Relaxed structures: CaAu6Ge2

One point defect at a time was put into CaAu6Ge2: Au vacancy (12-fold site); Au vacancy (14-fold site); Ca interstitial. The perfect cell has 36 atoms. Its lattice was held, and the atoms relaxed.

CaAu6Ge2 (P4/mmm), relaxed in r2SCAN:
{"group": "P4/mmm", "cell": {"a": 4.458, "c": 8.68}, "sites": [["Au", "1b", 0, 0, 0.5], ["Au", "1d", 0.5, 0.5, 0.5], ["Au", "4i", 0, 0.5, 0.284], ["Ca", "1a", 0, 0, 0], ["Ge", "2h", 0.5, 0.5, 0.1409]]}

CaAu6Ge2 (P4/mmm), relaxed in PBEsol:
{"group": "P4/mmm", "cell": {"a": 4.416, "c": 8.626}, "sites": [["Au", "1b", 0, 0, 0.5], ["Au", "1d", 0.5, 0.5, 0.5], ["Au", "4i", 0, 0.5, 0.2865], ["Ca", "1a", 0, 0, 0], ["Ge", "2h", 0.5, 0.5, 0.1415]]}

CaAu6Ge2 (P4/mmm), relaxed in r2SCAN+rVV10:
{"group": "P4/mmm", "cell": {"a": 4.419, "c": 8.677}, "sites": [["Au", "1b", 0, 0, 0.5], ["Au", "1d", 0.5, 0.5, 0.5], ["Au", "4i", 0, 0.5, 0.2845], ["Ca", "1a", 0, 0, 0], ["Ge", "2h", 0.5, 0.5, 0.1397]]}

A neutral Au vacancy (12-fold site) in CaAu6Ge2 (P4/mmm), 36-atom cell, relaxed in r2SCAN:
{"group": "I4/mmm", "cell": {"a": 8.916, "c": 17.359}, "sites": [["Au", "2b", 0, 0, 0.5], ["Au", "4c", 0, 0.5, 0], ["Au", "8h", 0.2495, 0.2495, 0.5], ["Au", "16n", 0, 0.2377, 0.1046], ["Au", "16n", 0, 0.2522, 0.3914], ["Ca", "4d", 0, 0.5, 0.25], ["Ca", "4e", 0, 0, 0.2518], ["Ge", "16m", 0.2492, 0.2492, 0.1788]]}

A neutral Au vacancy (12-fold site) in CaAu6Ge2 (P4/mmm), 36-atom cell, relaxed in PBEsol:
{"group": "I4/mmm", "cell": {"a": 8.833, "c": 17.252}, "sites": [["Au", "2b", 0, 0, 0.5], ["Au", "4c", 0, 0.5, 0], ["Au", "8h", 0.2482, 0.2482, 0.5], ["Au", "16n", 0, 0.2376, 0.1029], ["Au", "16n", 0, 0.2521, 0.3925], ["Ca", "4d", 0, 0.5, 0.25], ["Ca", "4e", 0, 0, 0.2517], ["Ge", "16m", 0.2489, 0.2489, 0.1785]]}

A neutral Au vacancy (12-fold site) in CaAu6Ge2 (P4/mmm), 36-atom cell, relaxed in r2SCAN+rVV10:
{"group": "I4/mmm", "cell": {"a": 8.839, "c": 17.354}, "sites": [["Au", "2b", 0, 0, 0.5], ["Au", "4c", 0, 0.5, 0], ["Au", "8h", 0.2486, 0.2486, 0.5], ["Au", "16n", 0, 0.2372, 0.1037], ["Au", "16n", 0, 0.2523, 0.3914], ["Ca", "4d", 0, 0.5, 0.25], ["Ca", "4e", 0, 0, 0.2517], ["Ge", "16m", 0.2489, 0.2489, 0.1794]]}

A neutral Au vacancy (14-fold site) in CaAu6Ge2 (P4/mmm), 36-atom cell, relaxed in r2SCAN:
{"group": "I4/mmm", "cell": {"a": 8.916, "c": 17.359}, "sites": [["Au", "2a", 0, 0, 0], ["Au", "4c", 0, 0.5, 0], ["Au", "8h", 0.2497, 0.2497, 0.5], ["Au", "16n", 0, 0.2485, 0.1093], ["Au", "16n", 0, 0.2497, 0.3953], ["Ca", "8f", 0.25, 0.25, 0.25], ["Ge", "4e", 0, 0, 0.1842], ["Ge", "4e", 0, 0, 0.3271], ["Ge", "8g", 0, 0.5, 0.1798]]}

A neutral Au vacancy (14-fold site) in CaAu6Ge2 (P4/mmm), 36-atom cell, relaxed in PBEsol:
{"group": "I4/mmm", "cell": {"a": 8.833, "c": 17.252}, "sites": [["Au", "2a", 0, 0, 0], ["Au", "4c", 0, 0.5, 0], ["Au", "8h", 0.2488, 0.2488, 0], ["Au", "16n", 0, 0.2488, 0.108], ["Au", "16n", 0, 0.2488, 0.3973], ["Ca", "8f", 0.25, 0.25, 0.25], ["Ge", "4e", 0, 0, 0.1836], ["Ge", "4e", 0, 0, 0.3269], ["Ge", "8g", 0, 0.5, 0.1793]]}

A neutral Au vacancy (14-fold site) in CaAu6Ge2 (P4/mmm), 36-atom cell, relaxed in r2SCAN+rVV10:
{"group": "I4/mmm", "cell": {"a": 8.839, "c": 17.354}, "sites": [["Au", "2a", 0, 0, 0], ["Au", "4c", 0, 0.5, 0], ["Au", "8h", 0.2498, 0.2498, 0], ["Au", "16n", 0, 0.2487, 0.109], ["Au", "16n", 0, 0.2493, 0.396], ["Ca", "8f", 0.25, 0.25, 0.25], ["Ge", "4e", 0, 0, 0.1845], ["Ge", "4e", 0, 0, 0.3262], ["Ge", "8g", 0, 0.5, 0.1804]]}

A neutral Ca interstitial in CaAu6Ge2 (P4/mmm), 36-atom cell, relaxed in r2SCAN:
37
Lattice="0 8.9165 0 -8.9165 0 0 4.4582 4.4582 8.6796" pbc="T T T"
Ge -2.163 2.364 1.079
Ge -2.162 6.555 1.08
Ge -6.615 2.729 1.34
Ge -6.612 6.184 1.338
Au 0.088 1.82 2.05
Au 0.092 7.101 2.04
Au -6.536 8.918 1.981
Au -4.38 1.944 2.217
Au -4.38 6.974 2.218
Au -2.201 8.917 2.338
Au -2.552 4.459 2.459
Au -5.542 4.458 3.039
Ca 0.441 4.463 3.252
Au 0.182 8.912 4.131
Au -2.138 2.247 4.156
Au -2.136 6.667 4.156
Au -6.651 6.842 4.203
Au -4.534 8.918 4.203
Au -6.657 10.992 4.201
Au -3.797 4.458 5.14
Au -1.005 4.456 5.511
Au 2.211 4.458 5.791
Au -2.204 8.914 5.86
Au -0.003 6.94 6.128
Au 0.001 10.89 6.126
Au -4.36 6.949 6.243
Au 2.248 8.917 6.208
Au -4.357 10.885 6.244
Ge 2.234 6.627 7.262
Ge 2.238 11.207 7.262
Ge -2.141 6.911 7.515
Ge -2.135 10.916 7.513
Au -2.362 4.454 7.842
Ca 3.929 4.463 8.378
Ca 0.372 4.458 8.472
Ca 4.364 8.917 8.518
Ca 0.122 8.915 8.586

A neutral Ca interstitial in CaAu6Ge2 (P4/mmm), 36-atom cell, relaxed in PBEsol:
37
Lattice="0 8.8328 0 -8.8328 0 0 4.4164 4.4164 8.626" pbc="T T T"
Ge -2.126 2.35 1.08
Ge -2.126 6.482 1.08
Ge -6.554 2.777 1.31
Ge -6.554 6.056 1.31
Au 0.113 1.795 2.03
Au 0.114 7.039 2.03
Au -6.462 8.833 2.034
Au -4.345 1.953 2.206
Au -4.345 6.88 2.206
Au -2.176 8.833 2.337
Au -2.593 4.416 2.459
Au -5.481 4.416 3.093
Ca 0.377 4.417 3.253
Au -2.105 2.25 4.126
Au -2.105 6.583 4.126
Au -4.466 8.833 4.141
Au 0.161 8.832 4.093
Au -6.59 6.783 4.156
Au -6.591 10.882 4.155
Au -3.731 4.417 5.173
Au -0.985 4.416 5.571
Au 2.159 4.416 5.75
Au -2.179 8.833 5.788
Au 0.012 6.894 6.065
Au 2.237 8.833 6.14
Au 0.012 10.77 6.065
Au -4.34 6.899 6.152
Au -4.341 10.767 6.152
Ge 2.213 6.559 7.216
Ge 2.213 11.107 7.217
Ge -2.133 6.841 7.424
Ge -2.134 10.825 7.423
Au -2.328 4.417 7.908
Ca 3.881 4.416 8.307
Ca 0.394 4.416 8.446
Ca 0.118 8.832 8.516
Ca 4.329 8.833 8.457

A neutral Ca interstitial in CaAu6Ge2 (P4/mmm), 36-atom cell, relaxed in r2SCAN+rVV10:
37
Lattice="0 8.8386 0 -8.8386 0 0 4.4193 4.4193 8.6772" pbc="T T T"
Ge -2.144 2.349 1.073
Ge -2.144 6.49 1.073
Ge -6.558 2.743 1.324
Ge -6.559 6.094 1.325
Au 0.096 1.795 2.037
Au 0.096 7.047 2.036
Au -6.481 8.839 1.997
Au -4.349 1.933 2.218
Au -4.349 6.907 2.218
Au -2.179 8.839 2.333
Au -2.554 4.42 2.47
Au -5.497 4.418 3.065
Ca 0.404 4.422 3.246
Au 0.169 8.839 4.125
Au -2.115 2.227 4.152
Au -2.114 6.61 4.153
Au -6.593 6.785 4.197
Au -4.477 8.84 4.194
Au -6.596 10.892 4.196
Au -3.756 4.421 5.148
Au -0.987 4.418 5.531
Au 2.164 4.418 5.782
Au -2.18 8.84 5.858
Au 0.006 6.889 6.12
Au 0.008 10.787 6.121
Au -4.325 6.891 6.233
Au 2.238 8.838 6.194
Au -4.323 10.787 6.231
Ge 2.216 6.564 7.273
Ge 2.22 11.109 7.273
Ge -2.119 6.86 7.511
Ge -2.117 10.818 7.513
Au -2.33 4.419 7.866
Ca 3.891 4.42 8.363
Ca 0.382 4.419 8.479
Ca 4.328 8.837 8.521
Ca 0.127 8.838 8.585
